Relaxed structures: TaNbO5

A uniaxial stress strained TaNbO5 along [010]. Positive strain is tensile. Indices refer to the conventional cell of the ordered crystal (P2/m). The atoms and the rest of the lattice relaxed, so that the only stress is the imposed one.

TaNbO5 (P2/m), relaxed in PBEsol (VASP):
{"group": "P2/m", "cell": {"a": 5.682, "b": 3.559, "c": 11.98, "beta": 90.06}, "sites": [["Nb", "2n", 0.1555, 0.5, 0.1416], ["O", "1b", 0, 0.5, 0], ["O", "1h", 0.5, 0.5, 0.5], ["O", "2m", 0.2279, 0, 0.6141], ["O", "2m", 0.2677, 0, 0.1147], ["O", "2n", 0.0961, 0.5, 0.7666], ["O", "2n", 0.404, 0.5, 0.2662], ["Ta", "2n", 0.3425, 0.5, 0.6414]]}

TaNbO5 (P2/m), -0.75% uniaxial strain along [010], relaxed in PBEsol (VASP):
{"group": "P2/m", "cell": {"a": 5.647, "b": 3.532, "c": 11.997, "beta": 90.04}, "sites": [["Nb", "2n", 0.1584, 0.5, 0.1409], ["O", "1b", 0, 0.5, 0], ["O", "1h", 0.5, 0.5, 0.5], ["O", "2m", 0.2206, 0, 0.6127], ["O", "2m", 0.2752, 0, 0.1131], ["O", "2n", 0.095, 0.5, 0.7674], ["O", "2n", 0.405, 0.5, 0.267], ["Ta", "2n", 0.3397, 0.5, 0.6408]]}

TaNbO5 (P2/m), -1.5% uniaxial strain along [010], relaxed in PBEsol (VASP):
{"group": "P2/m", "cell": {"a": 5.615, "b": 3.505, "c": 12.019, "beta": 90.03}, "sites": [["Nb", "2n", 0.1603, 0.5, 0.1405], ["O", "1b", 0, 0.5, 0], ["O", "1h", 0.5, 0.5, 0.5], ["O", "2m", 0.2142, 0, 0.6115], ["O", "2m", 0.2815, 0, 0.112], ["O", "2n", 0.0952, 0.5, 0.7683], ["O", "2n", 0.4048, 0.5, 0.2679], ["Ta", "2n", 0.3378, 0.5, 0.6403]]}

TaNbO5 (P2/m), -2.25% uniaxial strain along [010], relaxed in PBEsol (VASP):
{"group": "P2/m", "cell": {"a": 5.586, "b": 3.478, "c": 12.033, "beta": 90.02}, "sites": [["Nb", "2n", 0.1627, 0.5, 0.1399], ["O", "1b", 0, 0.5, 0], ["O", "1h", 0.5, 0.5, 0.5], ["O", "2m", 0.2076, 0, 0.6103], ["O", "2m", 0.2882, 0, 0.1107], ["O", "2n", 0.0945, 0.5, 0.769], ["O", "2n", 0.4055, 0.5, 0.2686], ["Ta", "2n", 0.3354, 0.5, 0.6399]]}

TaNbO5 (P2/m), -2.25% uniaxial strain along [010], other dimensions held, relaxed in PBEsol (VASP):
{"group": "P2/m", "cell": {"a": 5.682, "b": 3.478, "c": 11.981, "beta": 90.06}, "sites": [["Nb", "2n", 0.1591, 0.5, 0.1409], ["O", "1b", 0, 0.5, 0], ["O", "1h", 0.5, 0.5, 0.5], ["O", "2m", 0.2142, 0, 0.6104], ["O", "2m", 0.2813, 0, 0.1111], ["O", "2n", 0.0935, 0.5, 0.7673], ["O", "2n", 0.4068, 0.5, 0.2669], ["Ta", "2n", 0.3388, 0.5, 0.6406]]}
